Relaxed structures: CdZn2Se2Te

Films of CdZn2Se2Te with (11-20) faces were cut to different thicknesses. Each has the bulk's composition, and bare surfaces. Indices refer to the conventional cell of the ordered crystal (P3m1). The in-plane lattice was held at the bulk's, and all atoms relaxed.

CdZn2Se2Te (P3m1), relaxed in HSE06:
{"group": "P3m1", "cell": {"a": 4.24, "c": 10.399}, "sites": [["Cd", "1b", "1/3", "2/3", 0.3233], ["Se", "1a", 0, 0, 0.2296], ["Se", "1c", "2/3", "1/3", 0.9234], ["Te", "1b", "1/3", "2/3", 0.5944], ["Zn", "1a", 0, 0, 0.9927], ["Zn", "1c", "2/3", "1/3", 0.6866]]}

CdZn2Se2Te (P3m1), relaxed in r2SCAN+rVV10:
{"group": "P3m1", "cell": {"a": 4.197, "c": 10.317}, "sites": [["Cd", "1b", "1/3", "2/3", 0.3241], ["Se", "1a", 0, 0, 0.2279], ["Se", "1c", "2/3", "1/3", 0.9236], ["Te", "1b", "1/3", "2/3", 0.5953], ["Zn", "1a", 0, 0, 0.9917], ["Zn", "1c", "2/3", "1/3", 0.6874]]}

The (11-20) surface of CdZn2Se2Te (P3m1), 4.2 Å film, relaxed in HSE06:
12
Lattice="10.3992 0 0 0 7.3439 0 0 0 15.0947" pbc="T T F"
Te 4.351 0.966 6.166
Se 8.1 3.578 6.251
Se 0.948 5.925 6.489
Cd 6.9 1.46 7.168
Zn 10.289 3.869 7.204
Zn 3.209 6.234 7.265
Zn 3.209 2.562 7.83
Zn 10.289 0.197 7.891
Cd 6.9 5.132 7.927
Se 0.948 2.253 8.605
Se 8.1 7.25 8.844
Te 4.351 4.638 8.929

The (11-20) surface of CdZn2Se2Te (P3m1), 4.2 Å film, relaxed in PBEsol:
12
Lattice="10.2838 0 0 0 7.2555 0 0 0 15.0947" pbc="T T F"
Te 4.301 0.954 6.171
Se 8.018 3.529 6.235
Se 0.934 5.858 6.477
Cd 6.826 1.438 7.188
Zn 10.174 3.824 7.214
Zn 3.168 6.164 7.277
Zn 3.168 2.536 7.818
Zn 10.174 0.197 7.881
Cd 6.826 5.066 7.907
Se 0.934 2.23 8.618
Te 4.301 4.582 8.924
Se 8.018 7.156 8.86

The (11-20) surface of CdZn2Se2Te (P3m1), 4.2 Å film, relaxed in r2SCAN:
12
Lattice="10.3645 0 0 0 7.3091 0 0 0 15.0947" pbc="T T F"
Te 4.332 0.954 6.172
Se 8.087 3.559 6.238
Se 0.944 5.899 6.499
Cd 6.878 1.456 7.184
Zn 10.252 3.855 7.207
Zn 3.191 6.205 7.276
Zn 3.191 2.55 7.818
Zn 10.252 0.2 7.888
Cd 6.878 5.11 7.911
Se 0.944 2.244 8.596
Te 4.332 4.608 8.922
Se 8.087 7.214 8.857

The (11-20) surface of CdZn2Se2Te (P3m1), 4.2 Å film, relaxed in r2SCAN+rVV10:
12
Lattice="10.3168 0 0 0 7.2694 0 0 0 15.0947" pbc="T T F"
Te 4.313 0.951 6.166
Se 8.05 3.536 6.225
Se 0.938 5.87 6.487
Cd 6.847 1.446 7.193
Zn 10.205 3.833 7.207
Zn 3.177 6.172 7.277
Zn 3.177 2.537 7.818
Zn 10.205 0.198 7.887
Cd 6.847 5.081 7.902
Se 0.938 2.235 8.607
Te 4.313 4.586 8.929
Se 8.05 7.171 8.869

The (11-20) surface of CdZn2Se2Te (P3m1), 6.3 Å film, relaxed in HSE06:
18
Lattice="10.3992 0 0 0 7.3439 0 0 0 17.1894" pbc="T T F"
Te 4.18 1.221 6.229
Se 8.054 3.682 6.278
Se 0.823 6.049 6.492
Cd 6.88 1.433 6.8
Zn 3.166 6.29 6.905
Zn 10.331 3.86 6.993
Zn 3.427 2.218 8.595
Se 0.914 2.286 8.595
Te 4.377 4.717 8.595
Cd 7.235 4.717 8.595
Zn 0.13 7.178 8.595
Se 8.044 7.254 8.595
Zn 10.331 3.86 10.197
Zn 3.166 6.29 10.284
Cd 6.88 1.433 10.389
Se 0.823 6.049 10.698
Se 8.054 3.682 10.911
Te 4.18 1.221 10.961

The (11-20) surface of CdZn2Se2Te (P3m1), 6.3 Å film, relaxed in PBEsol:
18
Lattice="10.2838 0 0 0 7.2555 0 0 0 17.1894" pbc="T T F"
Te 4.119 1.212 6.246
Se 7.968 3.648 6.276
Se 0.81 5.982 6.501
Cd 6.79 1.431 6.854
Zn 10.207 3.823 7.045
Zn 3.127 6.221 6.963
Se 0.91 2.243 8.595
Zn 3.393 2.172 8.595
Te 4.342 4.639 8.595
Cd 7.174 4.634 8.595
Zn 0.148 7.081 8.595
Se 7.972 7.152 8.595
Zn 10.207 3.823 10.145
Zn 3.127 6.221 10.227
Cd 6.79 1.431 10.335
Se 0.81 5.982 10.688
Te 4.119 1.212 10.944
Se 7.968 3.648 10.914

The (11-20) surface of CdZn2Se2Te (P3m1), 6.3 Å film, relaxed in r2SCAN:
18
Lattice="10.3645 0 0 0 7.3091 0 0 0 17.1894" pbc="T T F"
Te 4.15 1.215 6.236
Se 8.042 3.665 6.271
Se 0.822 6.019 6.503
Cd 6.846 1.432 6.821
Zn 3.148 6.267 6.938
Zn 10.293 3.849 7.021
Zn 3.412 2.204 8.595
Se 0.912 2.271 8.595
Te 4.367 4.689 8.595
Cd 7.228 4.677 8.595
Zn 0.138 7.143 8.595
Se 8.032 7.214 8.595
Zn 10.293 3.849 10.169
Zn 3.148 6.267 10.251
Cd 6.846 1.432 10.368
Se 0.822 6.019 10.686
Se 8.042 3.665 10.919
Te 4.15 1.215 10.954

The (11-20) surface of CdZn2Se2Te (P3m1), 6.3 Å film, relaxed in r2SCAN+rVV10:
18
Lattice="10.3168 0 0 0 7.2694 0 0 0 17.1894" pbc="T T F"
Te 4.126 1.218 6.235
Se 8.001 3.648 6.266
Se 0.815 5.992 6.501
Cd 6.813 1.42 6.831
Zn 3.135 6.234 6.943
Zn 10.245 3.827 7.024
Zn 3.4 2.187 8.595
Se 0.908 2.256 8.595
Cd 7.201 4.638 8.595
Te 4.352 4.663 8.595
Zn 0.143 7.102 8.595
Se 7.997 7.169 8.595
Zn 10.245 3.827 10.166
Zn 3.135 6.234 10.247
Cd 6.813 1.42 10.359
Se 0.815 5.992 10.688
Se 8.001 3.648 10.923
Te 4.126 1.218 10.954

The (11-20) surface of CdZn2Se2Te (P3m1), 8.4 Å film, relaxed in HSE06:
24
Lattice="10.3992 0 0 0 7.3439 0 0 0 19.2841" pbc="T T F"
Te 4.196 1.208 6.134
Se 8.075 3.659 6.201
Se 0.807 6.055 6.507
Cd 6.853 1.478 6.904
Zn 3.136 6.349 6.982
Zn 10.289 3.89 7.097
Zn 3.368 2.3 8.385
Cd 7.135 4.818 8.357
Zn 0.103 7.255 8.515
Se 0.89 2.33 8.666
Te 4.314 4.77 8.657
Se 8.03 7.295 8.663
Te 4.314 1.098 10.627
Se 8.03 3.623 10.621
Se 0.89 6.002 10.618
Zn 0.103 3.583 10.769
Cd 7.135 1.146 10.928
Zn 3.368 5.972 10.899
Zn 10.289 0.218 12.187
Zn 3.136 2.677 12.302
Cd 6.853 5.15 12.38
Se 0.807 2.383 12.777
Se 8.075 7.331 13.083
Te 4.196 4.88 13.15

The (11-20) surface of CdZn2Se2Te (P3m1), 8.4 Å film, relaxed in PBEsol:
24
Lattice="10.2838 0 0 0 7.2555 0 0 0 19.2841" pbc="T T F"
Te 4.141 1.199 6.162
Se 7.992 3.618 6.207
Se 0.791 5.99 6.529
Cd 6.764 1.478 6.973
Zn 3.092 6.287 7.044
Zn 10.165 3.853 7.153
Zn 3.335 2.262 8.4
Cd 7.06 4.744 8.36
Zn 0.115 7.162 8.537
Se 0.885 2.295 8.683
Te 4.268 4.703 8.677
Se 7.953 7.197 8.686
Te 4.268 1.076 10.607
Se 7.953 3.569 10.598
Se 0.885 5.923 10.601
Zn 0.115 3.534 10.747
Cd 7.06 1.116 10.924
Zn 3.335 5.889 10.884
Zn 10.165 0.225 12.132
Zn 3.092 2.66 12.24
Cd 6.764 5.105 12.312
Se 0.791 2.362 12.755
Te 4.141 4.827 13.122
Se 7.992 7.246 13.077

The (11-20) surface of CdZn2Se2Te (P3m1), 8.4 Å film, relaxed in r2SCAN:
24
Lattice="10.3645 0 0 0 7.3091 0 0 0 19.2841" pbc="T T F"
Te 4.167 1.203 6.147
Se 8.066 3.638 6.193
Se 0.802 6.028 6.528
Cd 6.819 1.48 6.934
Zn 3.113 6.329 7.014
Zn 10.251 3.878 7.123
Cd 7.118 4.786 8.348
Zn 3.355 2.284 8.395
Zn 0.11 7.219 8.532
Se 0.889 2.317 8.669
Te 4.297 4.744 8.658
Se 8.017 7.257 8.675
Te 4.297 1.089 10.626
Se 8.017 3.602 10.61
Se 0.889 5.972 10.615
Zn 0.11 3.565 10.753
Cd 7.118 1.132 10.936
Zn 3.355 5.939 10.889
Zn 10.251 0.223 12.161
Zn 3.113 2.675 12.27
Cd 6.819 5.135 12.35
Se 0.802 2.374 12.756
Te 4.167 4.858 13.137
Se 8.066 7.292 13.091

The (11-20) surface of CdZn2Se2Te (P3m1), 8.4 Å film, relaxed in r2SCAN+rVV10:
24
Lattice="10.3168 0 0 0 7.2694 0 0 0 19.2841" pbc="T T F"
Te 4.148 1.204 6.149
Se 8.028 3.615 6.189
Se 0.793 6.002 6.528
Cd 6.785 1.472 6.96
Zn 3.098 6.299 7.027
Zn 10.201 3.857 7.133
Cd 7.086 4.755 8.342
Zn 3.343 2.269 8.396
Zn 0.114 7.179 8.536
Se 0.886 2.303 8.676
Te 4.28 4.718 8.667
Se 7.981 7.213 8.69
Te 4.28 1.084 10.617
Se 7.981 3.578 10.594
Se 0.886 5.938 10.608
Zn 0.114 3.544 10.748
Cd 7.086 1.12 10.943
Zn 3.343 5.903 10.888
Zn 10.201 0.223 12.151
Zn 3.098 2.665 12.258
Cd 6.785 5.106 12.324
Se 0.793 2.367 12.756
Te 4.148 4.838 13.135
Se 8.028 7.249 13.096
